Relaxed structures: La2PtSiO6

In La2PtSiO6, every Si atom was replaced by Ge or Sn. Each began in the structure of La2PtSiO6, and the atoms and the lattice relaxed within its symmetry.

La2PtGeO6 (R-3), held on the lattice of La2PtSiO6, relaxed in PBEsol (VASP):
{"group": "R-3", "cell": {"a": 5.686, "c": 12.828}, "sites": [["Ge", "3b", 0, 0, 0.5], ["La", "6c", 0, 0, 0.2501], ["O", "18f", 0.0326, 0.4299, 0.2503], ["Pt", "3a", 0, 0, 0]]}
